Computed properties of Ta3VIr2Co4 (Amm2)

This crystal was derived from Ta2IrCo2 (P4/mbm) by replacing 25% of the Ta by V in an ordered pattern.

How was it computed?
VASP relaxed the cell in r2SCAN, with PBE PAW potentials (V_sv, Co, Ta_pv, Ir), a 500 eV cutoff, Gaussian smearing of 0.1 eV. A copy was also relaxed with PBEsol (VASP) and the machine-learned potential PET-OMat-S.

Computing times, on virtual CPUs of a shared Intel Xeon server
Method | k-points | One run
r2SCAN (VASP) | 5×5×12 | not given
r2SCAN (GPAW) | 5×5×12 | 4.5 min on 8 CPUs
PBEsol (VASP) | 5×5×12 | not given
SCAN+rVV10 (VASP) | 5×5×12 | not given
PET-OMat-S | n/a | under 1 s on 1 CPU
One run is the wall time to compute the 10-atom cell from scratch, at fixed geometry with those k-points, plus any analysis of its bands, orbitals and charges, which differs between methods.

The properties listed below are for a state with no moment on Co. The density of states is a broadened average over interpolated bands, and can be 20% or more from the value at the Fermi level itself.

Where are the atoms?
The crystal is orthorhombic (Amm2). Its primitive cell in extended XYZ format, in Å:
10
Lattice="6.7328 -0.0654 0 -0.0654 6.7328 0 0 0 2.9649" pbc="T T T"
Co 2.368 5.767 1.482
Co 4.158 0.759 1.482
Co 0.876 2.611 1.482
Co 5.945 4.21 1.482
V 1.139 4.538 0
Ta 5.535 2.136 0
Ta 2.139 1.143 0
Ta 4.477 5.472 0
Ir 6.72 -0.02 1.482
Ir 3.379 3.321 1.482

What is known of its stability?
At 0 K, PET-OMat-S finds it unstable, with imaginary vibration in a supercell of 20 atoms (down to 48i cm⁻¹). Its r2SCAN energy of mixing from Ta2IrCo2 and V2IrCo2 in the P4/mbm structure is +14 meV/atom.

What does the calculation predict?
Property | Method and value
Formation energy (eV/atom) | r2SCAN gives −0.273, PBEsol gives −0.345, PET-OMat-S gives −0.325
Volume per atom (Å³) | r2SCAN gives 13.44, PBEsol gives 13.25, PET-OMat-S gives 13.72
Bulk modulus (GPa) | PET-OMat-S gives 240
Density of states within 0.4 eV of E_F (states/eV per atom) | r2SCAN gives 0.83, PBEsol gives 0.88

It has no band gap in r2SCAN.